Relaxed structures from a DFT study of B on Te's site in Te (P3121)

They can include metastable forms and reference structures, such as a clean host or a free molecule. Learned potentials proposed many of the starting structures, and made any amorphous part.

A periodic cell (BTe53, charge -1), relaxed in r2SCAN+rVV10 with forces of up to 0.20 eV/Å left:
54
Lattice="-13.4167 0 0 -6.7084 -11.6192 0 -6.7084 3.8731 11.8911" pbc="T T T"
Te -14.025 -8.822 0.028
Te -9.522 -8.721 0.037
Te -7.354 -4.928 0.025
Te -5.06 -1.064 0.026
Te -9.536 -1.046 0.071
Te -13.819 -0.804 0.126
Te -18.762 -9.165 0.282
B -19.689 -10.939 1.425
Te -16.873 -7.867 2.039
Te -12.256 -7.718 1.992
Te -7.79 -7.547 2.003
Te -14.546 -3.929 1.959
Te -5.539 -3.868 1.989
Te -10.005 -3.821 2.015
Te -7.68 0.009 2.016
Te -3.263 0.001 1.996
Te -13.41 0.924 3.497
Te -14.043 -6.719 3.93
Te -9.565 -6.583 3.944
Te -16.228 -2.875 3.947
Te -11.784 -2.779 3.935
Te -9.466 0.993 3.94
Te -18.488 -6.689 3.987
Te -7.274 -2.81 3.96
Te -5.007 1.028 3.956
Te -22.893 -8.779 5.903
Te -14.019 -8.834 5.931
Te -11.816 -4.892 5.936
Te -18.479 -8.8 5.967
Te -20.74 -4.914 5.971
Te -16.23 -4.909 5.993
Te -18.453 -1.056 5.969
Te -14.033 -1.057 5.969
Te -9.507 -1.094 5.97
Te -21.197 -7.706 7.925
Te -12.183 -7.724 7.874
Te -18.938 -3.851 7.946
Te -12.326 -0.064 7.925
Te -16.627 0.027 7.91
Te -16.71 -7.764 7.958
Te -10.05 -3.853 7.957
Te -14.387 -3.808 7.973
Te -7.767 -0.008 7.962
Te -13.975 -6.654 9.797
Te -22.927 -6.721 9.933
Te -18.437 -6.692 9.912
Te -20.706 -2.843 9.904
Te -16.217 -2.787 9.89
Te -11.826 -2.84 9.86
Te -9.518 0.987 9.924
Te -18.404 1.07 9.883
Te -14.032 1.096 9.899
Te -9.649 -1.154 11.862
Te -18.468 -1.024 11.89

A periodic cell (BTe53, charge -2, net moment 1 μB), relaxed in r2SCAN+rVV10 with forces of up to 0.28 eV/Å left:
54
Lattice="-13.4167 0 0 -6.7084 -11.6192 0 -6.7084 3.8731 11.8911" pbc="T T T"
Te -14.014 -8.827 0.027
Te -11.761 -4.879 0.011
Te -7.317 -4.896 0.024
Te -5 -1.062 0.048
Te -9.509 -8.742 0.066
Te -9.528 -1.036 0.066
Te -13.826 -0.819 0.167
Te -18.713 -9.223 0.263
B -19.67 -10.913 1.418
Te -16.874 -7.851 2.017
Te -12.248 -7.713 1.99
Te -7.753 -7.547 2.009
Te -14.582 -3.926 1.957
Te -10.019 -3.794 2.027
Te -5.504 -3.85 1.997
Te -7.665 0.021 2.005
Te -3.143 -0.011 2.018
Te -13.524 0.888 3.464
Te -14.043 -6.697 3.916
Te -9.533 -6.599 3.943
Te -11.809 -2.749 3.947
Te -9.475 1.002 3.918
Te -4.948 1.026 3.942
Te -18.495 -6.709 3.982
Te -16.224 -2.886 3.977
Te -7.25 -2.799 3.951
Te -18.575 -8.94 5.938
Te -22.888 -8.807 5.908
Te -14.026 -8.825 5.911
Te -11.818 -4.876 5.938
Te -16.272 -4.996 6.022
Te -20.716 -4.921 5.976
Te -9.509 -1.078 5.961
Te -18.427 -1.044 5.979
Te -14.089 -1.133 6.051
Te -16.755 -7.807 7.91
Te -21.182 -7.701 7.913
Te -12.228 -7.698 7.876
Te -16.606 0.032 7.936
Te -12.311 0.028 7.89
Te -18.929 -3.851 7.952
Te -14.416 -3.87 8.004
Te -10.059 -3.828 7.961
Te -7.782 0.018 7.958
Te -14.041 -6.628 9.77
Te -22.92 -6.704 9.919
Te -18.412 -6.723 9.905
Te -20.705 -2.835 9.904
Te -16.216 -2.804 9.914
Te -11.823 -2.777 9.856
Te -9.537 1.034 9.906
Te -18.419 1.104 9.898
Te -14.01 1.125 9.885
Te -9.689 -1.163 11.833

A periodic cell (BTe53, charge -1), relaxed in r2SCAN+rVV10:
54
Lattice="-13.4167 0 0 -6.7084 -11.6192 0 -6.7084 3.8731 11.8911" pbc="T T T"
Te -7.361 -4.899 0.039
Te -5.066 -0.982 0.041
Te -12.743 -0.401 0.972
Te -16.919 -7.889 1.888
Te -12.221 -7.69 1.938
Te -14.608 -3.903 1.874
Te -10.035 -3.703 1.944
Te -7.754 -0.055 1.857
Te -7.774 -7.688 1.965
Te -5.539 -3.881 2.003
Te -3.212 0.047 1.967
B -11.905 -0.213 3.038
Te -9.868 0.795 3.691
Te -11.882 -2.496 3.769
Te -14.019 -6.64 3.854
Te -9.527 -6.632 3.905
Te -16.244 -2.877 3.915
Te -7.274 -2.808 3.945
Te -4.994 1.085 3.913
Te -18.502 -6.853 3.951
Te -13.582 0.855 4.088
Te -14.051 -8.724 5.837
Te -9.514 -8.748 5.895
Te -16.27 -4.972 5.923
Te -5.039 -0.986 5.942
Te -18.501 -8.974 5.998
Te -20.733 -4.923 5.952
Te -11.88 -4.93 5.994
Te -9.648 -1.183 5.96
Te -14.017 -1.108 6.152
Te -21.127 -7.707 7.855
Te -12.258 -7.693 7.872
Te -14.404 -3.853 7.921
Te -10.125 -3.863 7.923
Te -18.926 -3.839 7.911
Te -7.899 -0.001 7.874
Te -16.717 0.119 7.937
Te -16.689 -7.69 7.969
Te -12.186 0.03 8.04
Te -22.923 -6.685 9.803
Te -13.959 -6.819 9.861
Te -18.465 -6.646 9.873
Te -11.877 -2.899 9.909
Te -20.702 -2.811 9.866
Te -16.212 -2.81 9.863
Te -9.531 0.979 9.934
Te -18.518 1.123 9.885
Te -13.987 1.148 9.941
Te -12.058 -5.318 11.77
Te -16.16 2.771 11.759
Te -20.725 -4.897 11.861
Te -16.252 -4.9 11.869
Te -9.696 -1.236 11.886
Te -18.464 -0.976 11.879

A periodic cell (BTe53, charge -2, net moment 1 μB), relaxed in r2SCAN+rVV10 with forces of up to 0.13 eV/Å left:
54
Lattice="-13.4167 0 0 -6.7084 -11.6192 0 -6.7084 3.8731 11.8911" pbc="T T T"
Te -9.508 -8.766 0.014
Te -5.023 -1.045 0.031
Te -13.723 -0.763 0.113
Te -18.68 -9.09 0.276
Te -10.502 -0.791 0.905
B -12.345 0.47 1.461
Te -12.348 -7.832 1.944
Te -16.798 -7.813 2.03
Te -7.766 -7.636 1.994
Te -10.055 -4.112 1.987
Te -14.509 -3.93 1.956
Te -5.531 -3.869 1.971
Te -3.241 0.048 1.996
Te -8.03 0.012 2.081
Te -13.346 0.963 3.407
Te -14.001 -6.726 3.942
Te -9.612 -6.608 3.905
Te -7.311 -2.856 3.911
Te -16.178 -2.833 3.933
Te -11.728 -2.79 3.876
Te -5.044 1.069 3.911
Te -18.466 -6.683 3.979
Te -9.498 1.173 4.19
Te -13.799 -0.938 5.822
Te -22.921 -8.783 5.919
Te -7.365 -4.983 5.939
Te -11.799 -4.831 5.904
Te -5.088 -1.076 5.929
Te -18.487 -8.823 5.955
Te -13.931 -8.776 5.995
Te -16.183 -4.88 5.972
Te -9.531 -1.046 6.081
Te -21.253 -7.658 7.944
Te -12.08 -7.647 7.912
Te -18.986 -3.903 7.911
Te -14.345 -3.761 7.935
Te -10.02 -3.786 7.915
Te -16.707 -0.049 7.872
Te -12.205 0.064 7.916
Te -16.669 -7.733 7.955
Te -7.696 0.013 8.004
Te -13.911 -6.605 9.819
Te -18.409 -6.707 9.909
Te -20.749 -2.946 9.886
Te -16.191 -2.825 9.866
Te -11.779 -2.81 9.868
Te -18.375 0.944 9.889
Te -9.455 1.02 9.936
Te -13.978 1.084 9.879
Te -22.961 -6.778 9.979
Te -20.93 -5.149 11.848
Te -18.568 -1.241 11.879
Te -13.985 -1.096 11.874
Te -9.63 -1.142 11.863

A periodic cell (BTe53, charge -2, net moment 1 μB), relaxed in r2SCAN+rVV10 with forces of up to 0.13 eV/Å left:
54
Lattice="-13.4167 0 0 -6.7084 -11.6192 0 -6.7084 3.8731 11.8911" pbc="T T T"
Te -16.287 -5.071 0.014
Te -4.997 -1.057 0.025
Te -13.819 -1.279 0.437
Te -10.781 -0.3 0.831
Te -10.066 -3.842 1.816
Te -12.272 -7.787 1.933
Te -16.623 -7.767 1.996
Te -7.744 -7.694 1.958
Te -14.442 -4.069 2.023
Te -5.527 -3.875 1.96
Te -8.139 0.017 1.964
Te -3.231 0.007 1.999
B -12.503 -0.712 2.258
Te -11.867 -2.564 3.591
Te -13.513 0.746 3.647
Te -18.399 -6.736 3.933
Te -9.524 -6.644 3.891
Te -7.294 -2.851 3.889
Te -5.064 1.087 3.874
Te -13.933 -6.724 3.957
Te -16.16 -2.914 3.955
Te -9.481 1.2 4.133
Te -9.474 -8.773 5.835
Te -20.717 -4.981 5.914
Te -13.876 -1.018 5.889
Te -5.065 -1.044 5.885
Te -13.942 -8.856 6.046
Te -18.382 -8.821 5.992
Te -16.177 -4.989 5.977
Te -11.801 -4.946 5.951
Te -9.616 -1.047 6.02
Te -21.165 -7.685 7.851
Te -18.933 -3.895 7.889
Te -14.338 -3.905 7.901
Te -10.081 -3.81 7.873
Te -16.741 0.031 7.859
Te -12.166 0.11 7.942
Te -16.558 -7.753 7.987
Te -12.139 -7.701 7.971
Te -7.747 -0.053 7.961
Te -22.876 -6.615 9.784
Te -20.696 -2.892 9.845
Te -16.16 -2.876 9.83
Te -18.461 1.009 9.847
Te -18.38 -6.733 9.89
Te -11.808 -2.803 9.88
Te -9.456 0.969 9.928
Te -13.99 1.101 9.874
Te -13.836 -6.843 9.979
Te -25.045 -5.052 11.849
Te -20.828 -5.06 11.808
Te -18.512 -1.156 11.823
Te -13.99 -1.071 11.846
Te -16.209 -4.931 11.884

A periodic cell (BTe53, charge -3), relaxed in r2SCAN+rVV10:
54
Lattice="-13.4167 0 0 -6.7084 -11.6192 0 -6.7084 3.8731 11.8911" pbc="T T T"
Te -13.967 -8.718 0.005
Te -9.461 -8.731 0.024
Te -5.024 -1.036 0.036
Te -7.298 -5.009 0.073
Te -13.762 -0.924 0.059
Te -18.747 -10.306 0.958
Te -14.611 -3.999 1.853
Te -9.938 -3.681 1.861
Te -7.774 0.011 1.898
Te -16.917 -7.894 1.964
Te -12.157 -7.622 1.982
Te -5.514 -3.883 2.002
Te -3.204 0.046 1.973
Te -7.74 -7.604 2.087
B -11.618 0.204 2.914
Te -11.763 -2.035 3.286
Te -13.901 -6.537 3.899
Te -16.157 -2.903 3.906
Te -7.248 -2.791 3.949
Te -9.641 1.037 3.865
Te -4.968 1.099 3.918
Te -18.507 -6.783 3.979
Te -9.62 -6.428 3.995
Te -13.506 0.899 3.957
Te -11.853 -4.879 5.786
Te -13.996 -8.735 5.931
Te -9.49 -8.652 5.905
Te -16.199 -4.949 5.946
Te -9.686 -1.231 5.929
Te -18.39 -0.995 5.934
Te -20.711 -4.879 5.974
Te -13.908 -1.02 6.022
Te -18.493 -8.886 6.09
Te -12.243 -7.793 7.906
Te -21.19 -7.637 7.933
Te -14.257 -3.928 7.93
Te -10.119 -3.872 7.883
Te -18.845 -3.834 7.932
Te -7.892 -0.096 7.854
Te -16.622 0.085 7.892
Te -16.668 -7.723 7.987
Te -12.163 0.049 8.024
Te -14.017 -6.75 9.828
Te -22.971 -6.545 9.835
Te -18.458 1.157 9.805
Te -18.436 -6.669 9.907
Te -20.639 -2.796 9.866
Te -16.09 -2.849 9.859
Te -9.533 0.835 9.924
Te -11.781 -3.173 10.026
Te -13.94 1.061 9.954
Te -9.832 -1.445 11.789
Te -18.396 -0.954 11.827
Te -16.135 2.84 11.783

A periodic cell (BTe116, charge -2, net moment 1 μB), relaxed in r2SCAN+rVV10:
117
Lattice="11.1806 11.6192 5.9455 -11.1806 11.6192 -5.9455 -6.7084 11.6192 11.8911" pbc="T T T"
B -10.65 12.296 -4.518
Te -7.865 15.31 -3.869
Te -5.06 8.81 -1.986
Te -7.291 12.593 -2.009
Te -5.11 16.521 -2.021
Te -9.567 16.485 -1.935
Te -5.06 6.731 -0.001
Te -0.614 6.711 -0.022
Te -7.29 10.547 -0.005
Te -2.817 10.61 0
Te -9.583 14.346 -0.026
Te -5.108 14.416 -0.039
Te -0.575 14.461 -0.011
Te -11.779 18.349 0.021
Te -7.3 18.326 -0.002
Te -2.827 18.315 -0.008
Te -0.413 22.449 0.111
Te -3.327 15.45 1.946
Te -1.081 4.035 1.976
Te 1.17 7.73 1.971
Te -3.281 7.768 1.977
Te -5.526 11.6 1.97
Te -1.044 11.624 1.986
Te 3.428 11.606 1.984
Te -7.818 15.421 1.968
Te -12.23 15.455 1.951
Te 1.199 15.49 1.971
Te -1.064 19.333 2
Te -14.481 19.367 1.996
Te -10.001 19.381 2.002
Te -5.501 19.375 1.954
Te 3.386 19.397 2.027
Te -3.163 23.241 2.007
Te -0.108 24.041 3.453
Te 3.869 8.75 3.934
Te -5.074 8.8 3.95
Te -7.325 12.64 3.94
Te -5.096 16.527 3.916
Te -0.598 16.526 3.945
Te 3.902 16.552 3.935
Te -7.294 20.456 3.914
Te -2.873 4.965 3.973
Te -0.59 8.796 3.96
Te -2.836 12.675 3.962
Te 1.649 12.665 3.961
Te 6.144 12.66 3.972
Te -9.523 16.511 3.978
Te -2.835 20.343 3.985
Te -11.783 20.438 3.98
Te 1.557 20.471 4.004
Te -4.986 24.246 3.952
Te -7.303 10.57 5.923
Te -5.095 14.461 5.928
Te -0.579 14.471 5.94
Te 3.9 14.491 5.942
Te -7.276 18.405 5.916
Te 1.617 18.352 5.934
Te -9.495 22.235 5.942
Te -7.292 26.074 5.944
Te -2.794 26.051 5.878
Te -2.813 10.614 5.963
Te 1.663 10.606 5.956
Te 6.172 10.611 5.978
Te -9.478 14.482 5.981
Te 8.38 14.529 5.96
Te -2.888 18.21 5.961
Te -11.762 18.353 5.96
Te -0.68 22.042 6.032
Te -13.99 22.162 6.002
Te -5.054 22.155 5.964
Te -5.498 11.61 7.879
Te 3.462 11.649 7.918
Te -3.344 15.482 7.944
Te 1.182 15.536 7.912
Te 5.676 15.519 7.927
Te -9.976 19.4 7.918
Te 3.393 19.353 7.926
Te -5.516 19.481 7.883
Te 1.108 23.118 7.919
Te -12.189 23.212 7.926
Te -3.188 23.163 7.898
Te -7.72 23.285 7.923
Te -10.019 27.094 7.914
Te -5.486 27.096 7.9
Te -1.059 11.653 7.965
Te -7.641 15.567 7.963
Te -1.115 19.22 7.964
Te -7.27 12.688 9.818
Te 1.662 12.682 9.899
Te -5.1 16.523 9.868
Te -0.65 16.549 9.884
Te 3.879 16.535 9.907
Te -9.507 16.576 9.89
Te -2.879 20.319 9.908
Te 1.607 20.399 9.903
Te -7.287 20.458 9.877
Te -0.613 24.22 9.917
Te -9.521 24.311 9.9
Te -5.006 24.258 9.877
Te -7.279 28.142 9.877
Te -2.813 28.128 9.886
Te -5.057 32.045 9.931
Te -2.87 12.627 9.954
Te -2.987 18.18 11.835
Te -0.609 14.442 11.892
Te 1.621 18.317 11.905
Te 6.1 18.349 11.906
Te -5.054 22.204 11.877
Te -0.616 22.155 11.918
Te -2.805 26.07 11.883
Te -5.055 29.967 11.913
Te -5.215 13.96 12.23
Te -1.143 19.268 13.828
Te 3.384 19.358 13.889
Te 1.19 23.204 13.879
Te -1.015 27.118 13.856
Te 1.626 20.391 15.871

A periodic cell (BTe116, charge -3), relaxed in r2SCAN+rVV10:
117
Lattice="11.1806 11.6192 5.9455 -11.1806 11.6192 -5.9455 -6.7084 11.6192 11.8911" pbc="T T T"
Te -9.754 12.994 -4.997
Te -7.982 15.247 -3.986
B -9.393 11.855 -3.043
Te -7.429 12.664 -2.069
Te -5.088 8.761 -1.989
Te -9.564 16.439 -1.972
Te -5.067 16.557 -2.012
Te -7.464 10.491 -0.075
Te -0.611 6.636 -0.019
Te -5.096 6.708 -0.005
Te -2.847 10.579 -0.012
Te -5.051 14.53 -0.002
Te -0.595 14.463 -0.01
Te -11.758 18.314 -0.004
Te -7.29 18.301 -0.026
Te -2.872 18.285 -0.043
Te -0.367 22.379 -0.006
Te -9.516 14.418 0.06
Te 1.182 7.675 1.945
Te -5.672 11.555 1.891
Te -1.107 19.364 1.918
Te 3.426 19.512 1.892
Te -3.224 23.209 1.943
Te -1.103 3.853 2.016
Te -3.282 7.733 1.956
Te -1.077 11.604 1.969
Te 3.396 11.602 1.97
Te -12.256 15.475 1.974
Te -7.73 15.507 2.023
Te -3.261 15.496 2
Te 1.164 15.511 1.98
Te -9.978 19.336 1.971
Te -14.503 19.38 1.958
Te -5.527 19.366 1.953
Te 1.668 21.235 3.304
Te -0.566 8.733 3.947
Te 3.889 8.72 3.917
Te -5.084 8.781 3.915
Te -7.344 12.635 3.938
Te -2.876 12.629 3.937
Te 6.105 12.645 3.934
Te -2.826 20.342 3.946
Te -7.305 20.422 3.945
Te -2.87 4.944 3.954
Te 1.62 12.642 3.958
Te -9.527 16.509 4.004
Te -5.061 16.546 3.965
Te -0.617 16.539 3.968
Te -11.776 20.361 3.97
Te -0.128 24.112 3.969
Te -5.008 24.22 3.956
Te 3.672 16.659 4.071
Te 1.538 18.404 5.823
Te -13.946 22.087 5.84
Te -2.86 10.57 5.914
Te 1.637 10.581 5.944
Te 6.141 10.597 5.929
Te -0.622 14.436 5.943
Te -5.087 14.489 5.94
Te 3.825 14.503 5.934
Te -2.839 18.264 5.934
Te -7.27 18.388 5.944
Te -9.524 22.218 5.945
Te -7.295 26.09 5.924
Te -2.831 26.084 5.906
Te -9.454 14.509 6.001
Te 8.345 14.461 5.95
Te -11.772 18.289 5.968
Te -5.036 22.177 5.974
Te -0.54 22.172 6.001
Te 3.304 19.302 7.843
Te -12.254 23.151 7.823
Te -5.596 11.617 7.863
Te -1.104 11.605 7.913
Te 3.404 11.641 7.92
Te 1.163 15.384 7.934
Te 5.624 15.498 7.908
Te -0.971 19.221 7.86
Te -9.99 19.345 7.932
Te -5.466 19.389 7.922
Te -7.753 23.25 7.935
Te -3.221 23.215 7.933
Te -10.035 27.063 7.917
Te -5.521 27.108 7.905
Te -3.33 15.474 7.984
Te -7.63 15.568 7.996
Te 1.164 23.206 8.01
Te -7.377 12.645 9.822
Te -2.884 12.618 9.88
Te 1.597 12.691 9.888
Te -0.621 16.414 9.903
Te -9.524 16.518 9.921
Te 3.838 16.54 9.877
Te -2.825 20.211 9.87
Te -7.27 20.343 9.902
Te 1.582 20.304 9.894
Te -5.04 24.224 9.9
Te -9.559 24.261 9.904
Te -7.31 28.127 9.889
Te -2.845 28.16 9.893
Te -5.115 32.108 9.879
Te -0.619 24.252 9.972
Te -5.052 16.209 10.06
Te -3.038 18.088 11.745
Te 3.81 22.168 11.839
Te -5.066 30.046 11.846
Te -0.657 14.368 11.899
Te 1.573 18.239 11.876
Te 6.099 18.361 11.865
Te -5.079 22.172 11.879
Te -0.645 22.154 11.91
Te -2.847 26.126 11.917
Te -1.165 19.238 13.785
Te 3.336 19.331 13.86
Te 1.174 23.2 13.863
Te -1.154 27.185 13.93
Te 1.61 20.357 15.846

A periodic cell (BTe116, charge -1), relaxed in r2SCAN+rVV10:
117
Lattice="11.1806 11.6192 5.9455 -11.1806 11.6192 -5.9455 -6.7084 11.6192 11.8911" pbc="T T T"
B -10.712 12.191 -4.339
Te -7.914 15.321 -3.84
Te -5.033 8.781 -2
Te -7.297 12.591 -2.009
Te -5.104 16.555 -2.028
Te -9.58 16.517 -1.912
Te -5.089 14.453 -0.053
Te -5.05 6.719 -0.015
Te -0.607 6.693 -0.018
Te -7.263 10.54 -0.021
Te -2.814 10.614 -0.015
Te -9.526 14.417 0.019
Te -0.559 14.458 -0.028
Te -7.293 18.334 -0.019
Te -2.832 18.336 -0.026
Te -11.788 18.365 0.013
Te -0.41 22.368 0.229
Te -12.225 15.477 1.943
Te -3.312 15.467 1.938
Te -1.106 4.012 2.012
Te 1.161 7.738 1.969
Te -3.281 7.772 1.966
Te -5.522 11.618 1.961
Te -1.046 11.633 1.976
Te 3.443 11.605 1.97
Te -7.756 15.461 1.987
Te 1.227 15.485 1.954
Te -1.041 19.308 1.977
Te 3.5 19.322 1.961
Te -14.475 19.374 1.98
Te -9.985 19.38 1.987
Te -5.513 19.372 1.95
Te -3.279 23.262 1.987
Te -0.211 24.153 3.644
Te -5.072 8.812 3.949
Te 3.871 8.768 3.93
Te -7.323 12.634 3.94
Te -5.069 16.524 3.931
Te -0.566 16.504 3.931
Te 3.939 16.518 3.923
Te -2.822 20.35 3.939
Te -7.296 20.428 3.926
Te 1.709 20.361 3.918
Te -2.898 4.987 3.991
Te -0.591 8.804 3.957
Te 1.663 12.65 3.954
Te -2.827 12.682 3.96
Te 6.15 12.658 3.956
Te -9.509 16.508 3.979
Te -11.767 20.421 3.968
Te -5.057 24.259 3.967
Te -0.586 22.071 5.844
Te -7.304 10.577 5.93
Te 1.649 10.603 5.948
Te 6.128 10.603 5.949
Te -5.068 14.471 5.932
Te -0.559 14.467 5.924
Te 3.91 14.476 5.933
Te -11.717 18.337 5.928
Te -2.854 18.269 5.929
Te 1.656 18.322 5.915
Te -7.267 18.377 5.926
Te -9.499 22.227 5.934
Te -7.302 26.088 5.945
Te -2.808 26.086 5.885
Te -2.825 10.627 5.957
Te -9.453 14.483 5.972
Te 8.368 14.517 5.967
Te -13.98 22.16 5.98
Te -5.069 22.161 5.951
Te 1.153 23.146 7.849
Te -5.508 11.612 7.913
Te 3.445 11.646 7.92
Te -3.31 15.506 7.942
Te 1.208 15.537 7.902
Te 5.666 15.522 7.93
Te 3.419 19.345 7.918
Te -9.939 19.385 7.905
Te -5.507 19.433 7.895
Te -1.078 19.384 7.884
Te -12.197 23.239 7.916
Te -3.238 23.201 7.894
Te -7.725 23.272 7.915
Te -10.022 27.127 7.898
Te -5.496 27.118 7.905
Te -1.062 11.652 7.959
Te -7.615 15.535 7.983
Te -7.25 12.625 9.907
Te 1.661 12.673 9.899
Te -5.056 16.407 9.931
Te -9.479 16.546 9.901
Te -0.606 16.538 9.883
Te 3.874 16.542 9.91
Te -7.279 20.415 9.882
Te -2.862 20.364 9.892
Te 1.636 20.393 9.889
Te -0.573 24.226 9.86
Te -9.511 24.305 9.893
Te -5.004 24.253 9.882
Te -7.283 28.144 9.881
Te -2.8 28.124 9.884
Te -5.035 32.007 9.932
Te -2.856 12.613 9.953
Te -2.971 18.221 11.802
Te -0.615 14.469 11.875
Te 1.622 18.334 11.896
Te 6.092 18.37 11.894
Te -5.053 22.192 11.875
Te -0.58 22.186 11.878
Te -2.766 26.063 11.866
Te -5.025 29.926 11.88
Te -5.317 13.876 12.373
Te -1.14 19.31 13.811
Te -0.971 27.102 13.838
Te 3.39 19.369 13.883
Te 1.206 23.219 13.865
Te 1.631 20.405 15.857

A periodic cell (BTe53, charge -3), relaxed in r2SCAN+rVV10 with forces of up to 0.21 eV/Å left:
54
Lattice="-13.4167 0 0 -6.7084 -11.6192 0 -6.7084 3.8731 11.8911" pbc="T T T"
Te -9.509 -8.755 0.03
Te -7.342 -4.977 0.03
Te -13.864 -1.034 0.312
Te -18.637 -9.868 0.81
Te -10.055 -3.602 1.843
Te -14.565 -3.976 1.894
Te -16.896 -7.958 2.029
Te -12.219 -7.637 1.973
Te -5.527 -3.887 1.964
Te -3.194 0.026 1.975
Te -7.656 0.056 1.959
Te -7.807 -7.64 2.058
B -12.708 -0.064 2.069
Te -11.81 -1.897 3.24
Te -13.892 0.914 3.74
Te -13.982 -6.588 3.893
Te -16.185 -2.906 3.905
Te -7.239 -2.785 3.919
Te -4.979 1.114 3.917
Te -18.504 -6.771 4.007
Te -9.624 -6.457 3.991
Te -9.352 1.071 3.954
Te -11.788 -4.723 5.84
Te -13.991 -8.777 5.947
Te -9.523 -8.645 5.917
Te -20.694 -4.867 5.949
Te -14.036 -1.074 5.904
Te -9.534 -1.118 5.917
Te -18.415 -0.986 5.917
Te -18.5 -8.891 6
Te -16.16 -4.927 5.967
Te -21.163 -7.623 7.917
Te -14.231 -3.87 7.934
Te -18.848 -3.821 7.911
Te -10.067 -3.814 7.893
Te -7.788 -0.05 7.888
Te -12.272 0.023 7.888
Te -16.627 0.099 7.875
Te -16.634 -7.775 7.958
Te -12.28 -7.719 7.967
Te -20.642 -2.801 9.846
Te -18.451 1.152 9.792
Te -14.045 -6.755 9.927
Te -18.39 -6.703 9.886
Te -22.887 -6.542 9.861
Te -16.111 -2.85 9.856
Te -9.535 0.903 9.891
Te -13.995 1.053 9.881
Te -11.777 -3.084 10.016
Te -9.791 -1.336 11.721
Te -18.447 -0.954 11.812
Te -16.117 2.897 11.817
Te -20.692 -4.875 11.883
Te -11.714 2.815 11.873

A periodic cell (BTe53, charge -1), relaxed in r2SCAN+rVV10 with forces of up to 0.20 eV/Å left:
54
Lattice="-13.4167 0 0 -6.7084 -11.6192 0 -6.7084 3.8731 11.8911" pbc="T T T"
Te -14.011 -8.788 0.02
Te -9.554 -8.758 0.048
Te -16.297 -4.982 0.036
Te -11.817 -4.787 0.004
Te -7.346 -4.97 0.082
Te -5.079 -1.072 0.059
Te -18.61 -9.114 0.174
Te -9.89 -0.796 0.24
B -11.939 0.216 0.949
Te -16.76 -7.851 2.028
Te -12.239 -7.689 1.976
Te -14.504 -3.897 2.01
Te -5.541 -3.874 2.028
Te -3.259 -0.005 1.986
Te -7.847 -7.708 2.088
Te -10.188 -3.691 2.065
Te -7.807 0.117 2.13
Te -12.717 0.449 3.026
Te -14.022 -6.694 3.929
Te -5.038 1.019 3.913
Te -18.46 -6.761 3.977
Te -9.604 -6.562 3.956
Te -16.216 -2.857 3.987
Te -7.303 -2.826 3.972
Te -11.968 -2.532 4.045
Te -9.428 1.183 4.115
Te -13.965 -8.851 5.927
Te -22.92 -8.781 5.904
Te -11.841 -4.863 5.938
Te -18.515 -8.848 5.968
Te -20.739 -4.912 5.975
Te -16.233 -4.923 6.002
Te -18.476 -1.066 5.969
Te -9.537 -1.025 6.04
Te -13.96 -0.946 5.965
Te -12.106 -7.726 7.845
Te -10.081 -3.836 7.933
Te -16.686 0 7.893
Te -16.68 -7.789 7.955
Te -21.279 -7.706 7.973
Te -18.93 -3.852 7.955
Te -14.384 -3.842 7.966
Te -12.263 -0.032 7.962
Te -7.734 0.013 8.017
Te -13.972 -6.648 9.72
Te -18.419 -6.735 9.906
Te -23.009 -6.559 9.909
Te -20.692 -2.812 9.901
Te -16.215 -2.801 9.905
Te -11.849 -2.845 9.864
Te -18.483 1.206 9.859
Te -14.024 1.011 9.987
Te -9.491 1.02 9.976
Te -20.318 3.027 11.821

A periodic cell (BTe53, charge -1), relaxed in r2SCAN+rVV10 with forces of up to 0.28 eV/Å left:
54
Lattice="-13.4167 0 0 -6.7084 -11.6192 0 -6.7084 3.8731 11.8911" pbc="T T T"
Te -9.52 -8.766 0.024
Te -11.76 -4.951 0.013
Te -5.135 -1.036 0.042
Te -14.051 -8.776 0.072
Te -18.545 -9.141 0.435
Te -13.424 -0.793 0.472
B -19.086 -10.984 1.874
Te -8.036 -0.059 1.905
Te -12.239 -7.708 2.015
Te -7.74 -7.613 1.973
Te -14.546 -3.942 1.966
Te -9.933 -3.891 1.97
Te -5.55 -3.837 1.978
Te -3.278 0.026 1.984
Te -16.767 -7.723 2.142
Te -10.517 0.405 3.232
Te -20.441 -10.417 3.655
Te -9.535 -6.607 3.934
Te -16.218 -2.85 3.945
Te -7.315 -2.781 3.935
Te -5.033 1.039 3.934
Te -18.508 -6.594 4.008
Te -13.957 -6.61 3.986
Te -11.652 -2.815 3.976
Te -13.902 -0.916 5.827
Te -22.918 -8.759 5.91
Te -11.835 -4.962 5.946
Te -18.452 -1.035 5.948
Te -13.97 -8.751 6.003
Te -18.389 -8.746 5.978
Te -16.216 -4.872 6.001
Te -7.327 -4.889 5.972
Te -9.619 -1.339 6.061
Te -21.128 -7.697 7.862
Te -18.951 -3.833 7.949
Te -7.883 -0.097 7.945
Te -16.628 0.01 7.895
Te -12.177 0.009 7.861
Te -12.136 -7.8 7.954
Te -16.723 -7.697 8.012
Te -14.383 -3.814 7.974
Te -10.073 -3.839 7.971
Te -18.429 0.991 9.848
Te -13.933 1.088 9.788
Te -22.924 -6.748 9.852
Te -18.489 -6.654 9.941
Te -11.79 -2.902 9.926
Te -20.713 -2.809 9.913
Te -16.192 -2.814 9.889
Te -9.504 0.996 9.984
Te -13.821 -6.827 10.085
Te -16.238 2.637 11.712
Te -9.671 -1.184 11.882
Te -14.001 -1.062 11.87
